Relaxed structures from a DFT study of Zn on Si's site in Si3N4 (P63/m)

They can include metastable forms, forms that only their symmetry keeps from distorting, and reference structures, such as a clean host or a free molecule. Many lattices were held, and may come from another functional.

A supercell with the defect (48 N, 35 Si and 1 Zn atoms, charge -2), relaxed in r2SCAN:
84
Lattice="3.8027 -6.5864 5.8111 -7.6053 0 5.8111 -3.8027 -6.5864 -5.8111" pbc="T T T"
N -2.802 -8.74 -2.178
N -6.263 -6.421 -2.153
N -2.405 -4.586 -2.185
N -1.137 -11.026 -0.902
Si -3.583 -9.278 -0.721
N -5.179 -8.566 -0.723
N -8.991 -6.807 -0.744
N -1.458 -6.763 -0.734
Si -6.208 -5.437 -0.729
Si -1.592 -5.047 -0.737
N -4.788 -4.448 -0.681
N -1.38 -1.954 -0.735
Zn -0.267 -10.5 0.729
N -7.603 -8.776 0.713
N -2.798 -8.744 0.727
N 0.015 -8.591 0.739
Si -6.01 -8.107 0.732
Si -8.981 -7.722 0.728
Si -1.38 -7.713 0.73
N -6.193 -6.384 0.736
N -2.4 -4.584 0.734
Si -3.997 -3.918 0.738
N -3.805 -2.198 0.732
Si -2.218 -1.501 0.721
Si -2.447 -12.024 2.206
Si -5.42 -11.658 2.181
N -3.842 -10.987 2.159
Si -3.587 -9.279 2.175
N -5.18 -8.56 2.184
N -8.986 -6.804 2.199
N -1.472 -6.765 2.195
Si -6.212 -5.436 2.187
Si 1.4 -5.416 2.177
Si -9.179 -5.067 2.161
Si -1.583 -5.052 2.187
N -7.569 -4.39 2.219
N -4.8 -4.429 2.183
N 0.009 -4.376 2.183
Si -7.399 -2.678 2.181
Si 0.21 -2.659 2.181
N -1.38 -1.963 2.176
N -1.13 -11.041 2.358
N -6.229 -11.208 3.632
Si -7.832 -10.512 3.634
Si -0.226 -10.529 3.638
N -7.604 -8.784 3.631
N -2.801 -8.748 3.63
Si -6.017 -8.115 3.646
Si 1.563 -8.121 3.61
Si -8.983 -7.744 3.647
Si -1.389 -7.748 3.622
N -6.183 -6.382 3.641
N 1.328 -6.412 3.594
N -2.426 -4.601 3.637
Si -4.008 -3.912 3.624
N -6.585 -2.17 3.632
N -3.805 -2.209 3.61
Si -2.218 -1.53 3.639
Si -5.177 -1.158 3.627
N -0.019 -8.8 3.657
N -3.767 -10.978 5.045
Si -5.376 -11.656 5.097
Si -3.595 -9.266 5.079
N -5.163 -8.542 5.089
N -1.433 -6.8 5.084
Si -6.212 -5.414 5.084
Si 1.358 -5.437 5.051
Si -1.609 -5.075 5.089
N -7.598 -4.376 5.094
N -4.822 -4.384 5.063
N -0.038 -4.4 5.087
Si -7.4 -2.658 5.083
N -6.089 -11.251 6.535
N -2.781 -8.775 6.537
Si -6.027 -8.071 6.537
Si -1.386 -7.749 6.533
N 1.373 -6.378 6.533
N -6.116 -6.326 6.529
N -2.453 -4.632 6.532
Si -4.019 -3.903 6.523
N -6.592 -2.153 6.537
N -5.162 -8.539 7.988
N -1.426 -6.8 7.982
N -4.815 -4.389 7.958

A supercell with the defect (120 N, 89 Si and 1 Zn atoms, charge -2), relaxed in r2SCAN:
210
Lattice="0 -13.1728 0 -11.408 -6.5864 0 0 0 -14.5277" pbc="T T T"
N -9.895 -17.84 -13.801
N -6.581 -15.368 -13.801
N -3.806 -15.367 -13.801
N -11.387 -15.173 -13.801
Si -9.825 -14.655 -13.801
Si -5.193 -14.335 -13.801
N -2.433 -12.959 -13.801
N -9.912 -12.904 -13.801
N -6.27 -11.225 -13.801
Si -7.83 -10.483 -13.801
Zn -0.268 -10.497 -13.802
N -7.603 -8.775 -13.801
N -10.394 -8.741 -13.801
N -2.797 -8.743 -13.801
Si -6.008 -8.108 -13.801
Si -8.981 -7.72 -13.801
Si -1.377 -7.715 -13.801
N -6.184 -6.381 -13.801
N -2.413 -4.588 -13.801
Si -4.003 -3.91 -13.801
Si -2.219 -1.493 -13.801
Si -9.182 -18.241 -12.364
Si -5.42 -11.662 -12.352
N -3.849 -10.986 -12.35
Si -3.583 -9.279 -12.354
Si -7.399 -15.854 -12.346
N -8.96 -15.118 -12.347
N -5.237 -13.388 -12.348
Si -10.017 -11.997 -12.349
Si -2.446 -12.018 -12.321
N -8.632 -10.958 -12.334
Si -11.203 -9.244 -12.349
N -5.18 -8.565 -12.347
N -8.98 -6.807 -12.327
N -1.463 -6.764 -12.331
Si -6.213 -5.433 -12.345
Si -1.593 -5.053 -12.343
N -7.572 -4.393 -12.303
N -4.799 -4.428 -12.349
N 0 -4.376 -12.342
N -1.382 -1.957 -12.344
N -1.137 -11.024 -12.168
N -10.019 -17.784 -10.89
N -6.583 -15.353 -10.888
Si -9.826 -14.699 -10.91
Si -5.188 -14.331 -10.895
N -10 -12.962 -10.9
N -2.477 -13.001 -10.865
N -6.245 -11.217 -10.888
Si -7.816 -10.492 -10.886
Si -0.226 -10.521 -10.89
N -10.392 -8.756 -10.889
N -7.597 -8.783 -10.87
N -0.005 -8.785 -10.869
N -2.803 -8.746 -10.89
Si -6.005 -8.111 -10.896
Si -8.979 -7.744 -10.89
Si -1.385 -7.746 -10.905
N -6.177 -6.387 -10.89
N -2.42 -4.594 -10.883
Si -4.013 -3.92 -10.894
N -3.816 -2.21 -10.892
Si -2.229 -1.525 -10.89
Si -9.198 -18.238 -9.45
Si -7.398 -15.851 -9.445
N -8.977 -15.137 -9.445
N -5.224 -13.382 -9.438
Si -10.028 -12.022 -9.446
Si -2.414 -12.021 -9.444
Si -5.391 -11.657 -9.445
N -8.628 -10.997 -9.436
N -3.802 -10.978 -9.436
N -1.007 -11.017 -9.399
Si -11.201 -9.261 -9.443
Si -3.59 -9.263 -9.445
N -5.18 -8.567 -9.436
N -9.008 -6.794 -9.434
N -1.412 -6.793 -9.44
Si -6.224 -5.436 -9.442
Si -1.59 -5.071 -9.442
N -7.6 -4.395 -9.426
N -4.817 -4.422 -9.438
N 0.001 -4.392 -9.435
N -1.379 -1.975 -9.438
N -10.018 -17.787 -7.983
N -11.405 -15.372 -7.978
N -6.587 -15.354 -7.988
Si -9.815 -14.697 -7.994
Si -5.188 -14.331 -7.991
N -9.999 -12.97 -7.99
N -2.403 -12.972 -7.983
N -6.23 -11.207 -7.988
Si -7.815 -10.503 -7.988
Si -0.201 -10.507 -7.981
N -10.392 -8.762 -7.988
N -7.607 -8.787 -7.981
N -2.786 -8.76 -7.988
Si -6.014 -8.113 -7.99
Si -8.986 -7.743 -7.989
Si -1.378 -7.747 -7.993
N -6.191 -6.388 -7.988
N -2.426 -4.619 -7.987
Si -4.011 -3.916 -7.991
N -3.805 -2.199 -7.988
Si -2.215 -1.518 -7.99
Si -9.187 -18.242 -6.537
Si -7.394 -15.851 -6.537
N -8.975 -15.141 -6.537
N -5.217 -13.382 -6.537
Si -10.028 -12.023 -6.537
Si -2.416 -12.02 -6.537
Si -5.391 -11.656 -6.537
N -8.624 -11.004 -6.537
N -3.8 -10.979 -6.537
N -1.012 -11.005 -6.537
Si -11.201 -9.263 -6.537
Si -3.59 -9.263 -6.537
N -5.178 -8.564 -6.537
N -9.011 -6.796 -6.537
N -1.408 -6.796 -6.537
Si -6.219 -5.437 -6.537
Si -1.591 -5.073 -6.537
N -7.595 -4.396 -6.538
N -4.816 -4.418 -6.537
N 0 -4.394 -6.538
N -1.378 -1.974 -6.537
N -10.018 -17.787 -5.091
N -11.405 -15.372 -5.096
N -6.587 -15.354 -5.086
Si -9.815 -14.697 -5.081
Si -5.188 -14.331 -5.084
N -9.999 -12.97 -5.085
N -2.403 -12.972 -5.092
N -6.23 -11.207 -5.086
Si -7.815 -10.503 -5.086
Si -0.201 -10.507 -5.093
N -10.392 -8.762 -5.087
N -7.607 -8.787 -5.092
N -2.786 -8.76 -5.087
Si -6.014 -8.113 -5.084
Si -8.986 -7.743 -5.085
Si -1.378 -7.747 -5.082
N -6.191 -6.388 -5.087
N -2.426 -4.619 -5.088
Si -4.011 -3.916 -5.084
N -3.805 -2.199 -5.086
Si -2.215 -1.518 -5.085
N -1.007 -11.017 -3.675
Si -9.198 -18.238 -3.625
Si -7.398 -15.851 -3.629
N -8.977 -15.137 -3.63
N -5.224 -13.382 -3.636
Si -10.028 -12.022 -3.628
Si -2.414 -12.021 -3.631
Si -5.391 -11.657 -3.63
N -8.628 -10.997 -3.639
N -3.802 -10.978 -3.639
Si -11.202 -9.261 -3.631
Si -3.59 -9.263 -3.629
N -5.18 -8.567 -3.638
N -9.008 -6.794 -3.64
N -1.412 -6.793 -3.635
Si -6.224 -5.436 -3.632
Si -1.59 -5.071 -3.633
N -7.6 -4.395 -3.649
N -4.817 -4.422 -3.636
N 0.001 -4.392 -3.64
N -1.379 -1.975 -3.636
N -10.019 -17.784 -2.185
N -6.583 -15.353 -2.186
Si -9.826 -14.699 -2.164
Si -5.188 -14.331 -2.18
N -10 -12.962 -2.175
N -2.477 -13.001 -2.21
N -6.245 -11.217 -2.186
Si -7.816 -10.492 -2.188
Si -0.226 -10.52 -2.184
N -10.391 -8.756 -2.186
N -7.597 -8.783 -2.204
N -0.005 -8.785 -2.205
N -2.803 -8.746 -2.185
Si -6.005 -8.111 -2.178
Si -8.979 -7.744 -2.185
Si -1.385 -7.746 -2.169
N -6.177 -6.387 -2.185
N -2.42 -4.594 -2.191
Si -4.013 -3.92 -2.18
N -3.816 -2.21 -2.182
Si -2.23 -1.525 -2.185
N -1.137 -11.024 -0.907
Si -2.446 -12.018 -0.754
N -7.572 -4.393 -0.772
Si -9.182 -18.241 -0.71
Si -7.399 -15.854 -0.729
N -8.96 -15.118 -0.727
N -5.237 -13.388 -0.727
Si -10.017 -11.997 -0.725
Si -5.42 -11.662 -0.722
N -8.632 -10.958 -0.74
N -3.849 -10.986 -0.724
Si -3.583 -9.279 -0.721
Si -11.203 -9.244 -0.726
N -5.18 -8.565 -0.728
N -8.98 -6.807 -0.747
N -1.463 -6.764 -0.743
Si -6.213 -5.433 -0.73
Si -1.593 -5.053 -0.732
N -4.799 -4.428 -0.725
N 0 -4.376 -0.732
N -1.382 -1.957 -0.73

A supercell with the defect (48 N, 35 Si and 1 Zn atoms, charge -2), relaxed in HSE06:
84
Lattice="3.7991 -6.5802 5.8041 -7.5982 0 5.8041 -3.7991 -6.5802 -5.8041" pbc="T T T"
N -2.798 -8.734 -2.175
N -2.404 -4.584 -2.181
N -6.259 -6.422 -2.149
N -1.143 -11.019 -0.905
Si -3.578 -9.274 -0.72
N -5.173 -8.563 -0.721
N -8.982 -6.803 -0.743
N -1.457 -6.758 -0.733
Si -6.203 -5.437 -0.727
Si -1.591 -5.044 -0.736
N -4.784 -4.449 -0.678
N -1.378 -1.956 -0.733
Zn -0.27 -10.496 0.729
N -7.596 -8.772 0.712
N -2.796 -8.738 0.727
N 0.016 -8.583 0.739
Si -6.004 -8.105 0.731
Si -8.971 -7.716 0.728
Si -1.378 -7.707 0.73
N -6.188 -6.383 0.736
N -2.399 -4.582 0.734
Si -3.995 -3.917 0.739
N -3.802 -2.2 0.733
Si -2.216 -1.505 0.721
Si -2.45 -12.019 2.205
Si -5.417 -11.648 2.179
N -3.841 -10.981 2.157
Si -3.582 -9.275 2.174
N -5.174 -8.556 2.182
N -8.976 -6.8 2.197
N -1.471 -6.76 2.193
Si -6.208 -5.436 2.186
Si 1.397 -5.415 2.176
Si -9.169 -5.064 2.161
Si -1.582 -5.049 2.186
N -7.561 -4.39 2.218
N -4.797 -4.43 2.181
N 0.008 -4.375 2.182
Si -7.39 -2.679 2.179
Si 0.212 -2.66 2.179
N -1.377 -1.966 2.174
N -1.136 -11.034 2.361
N -6.226 -11.2 3.628
Si -7.828 -10.505 3.628
Si -0.229 -10.522 3.637
N -7.597 -8.78 3.627
N -2.797 -8.742 3.626
Si -6.011 -8.114 3.642
Si 1.562 -8.12 3.606
Si -8.973 -7.739 3.644
Si -1.385 -7.742 3.618
N -6.179 -6.381 3.638
N 1.324 -6.412 3.59
N -2.426 -4.599 3.633
Si -4.007 -3.912 3.62
N -6.577 -2.171 3.629
N -3.802 -2.211 3.605
Si -2.216 -1.536 3.635
Si -5.171 -1.159 3.622
N -0.02 -8.796 3.655
N -3.763 -10.971 5.038
Si 1.352 -5.438 5.044
Si -5.37 -11.647 5.091
Si -3.59 -9.261 5.074
N -5.157 -8.537 5.084
N -1.432 -6.795 5.078
Si -6.209 -5.414 5.078
Si -1.609 -5.072 5.084
N -7.592 -4.375 5.088
N -4.82 -4.384 5.057
N -0.04 -4.399 5.082
Si -7.391 -2.659 5.078
N -6.081 -11.244 6.527
N -2.777 -8.77 6.53
Si -6.02 -8.067 6.53
Si -1.383 -7.744 6.525
N 1.369 -6.378 6.526
N -6.11 -6.324 6.522
N -2.453 -4.631 6.524
Si -4.018 -3.902 6.515
N -6.584 -2.153 6.529
N -4.812 -4.389 7.947
N -5.155 -8.534 7.979
N -1.425 -6.796 7.973

A supercell with the defect (48 N, 35 Si and 1 Zn atoms, charge -2), relaxed in PBEsol:
84
Lattice="3.8129 -6.6042 5.8211 -7.6259 0 5.8211 -3.8129 -6.6042 -5.8211" pbc="T T T"
N -2.8 -8.762 -2.181
N -6.285 -6.453 -2.158
N -2.418 -4.591 -2.188
N -1.154 -11.055 -0.895
Si -3.579 -9.311 -0.722
N -5.185 -8.603 -0.724
N -9.013 -6.817 -0.744
N -1.456 -6.775 -0.733
Si -6.232 -5.465 -0.731
Si -1.6 -5.053 -0.737
N -4.81 -4.468 -0.683
N -1.376 -1.971 -0.736
Zn -0.281 -10.533 0.731
N -7.625 -8.803 0.713
N -2.799 -8.764 0.729
N 0.014 -8.63 0.743
Si -6.022 -8.145 0.733
Si -8.998 -7.735 0.731
Si -1.377 -7.731 0.732
N -6.214 -6.416 0.737
N -2.413 -4.59 0.736
Si -4.02 -3.931 0.74
N -3.815 -2.209 0.735
Si -2.221 -1.521 0.723
Si -2.463 -12.07 2.209
Si -5.442 -11.681 2.185
N -3.854 -11.022 2.162
Si -3.584 -9.311 2.18
N -5.187 -8.596 2.189
N -9.006 -6.813 2.204
N -1.472 -6.777 2.198
Si -6.238 -5.465 2.191
Si 1.396 -5.443 2.183
Si -9.208 -5.071 2.166
Si -1.591 -5.058 2.192
N -7.591 -4.406 2.225
N -4.825 -4.449 2.186
N 0.009 -4.391 2.189
Si -7.406 -2.69 2.185
Si 0.224 -2.671 2.185
N -1.376 -1.981 2.18
N -1.145 -11.072 2.355
N -6.254 -11.232 3.64
Si -0.238 -10.559 3.644
Si -7.865 -10.54 3.643
N -7.625 -8.812 3.638
N -2.798 -8.772 3.637
Si 1.572 -8.159 3.617
Si -1.383 -7.762 3.628
N -6.205 -6.414 3.648
N 1.326 -6.443 3.603
N -2.441 -4.609 3.644
Si -4.033 -3.925 3.63
N -6.591 -2.177 3.639
N -3.816 -2.218 3.615
Si -2.22 -1.551 3.645
Si -5.183 -1.155 3.633
N -0.019 -8.828 3.667
Si -6.029 -8.153 3.653
Si -8.999 -7.758 3.655
Si -5.395 -11.677 5.107
N -3.778 -11.011 5.052
Si -3.593 -9.296 5.089
N -5.169 -8.576 5.1
N -1.435 -6.812 5.093
Si 1.352 -5.466 5.062
Si -6.239 -5.443 5.094
Si -1.62 -5.081 5.099
N -7.619 -4.391 5.104
N -4.848 -4.401 5.073
N -0.04 -4.416 5.097
Si -7.407 -2.67 5.093
N -6.119 -11.267 6.547
N -2.777 -8.801 6.549
Si -6.039 -8.11 6.55
Si -1.381 -7.764 6.544
N -6.136 -6.358 6.543
N 1.369 -6.411 6.545
N -2.47 -4.641 6.544
Si -4.044 -3.914 6.535
N -6.598 -2.159 6.549
N -5.167 -8.572 8.002
N -1.428 -6.811 7.996
N -4.84 -4.405 7.974
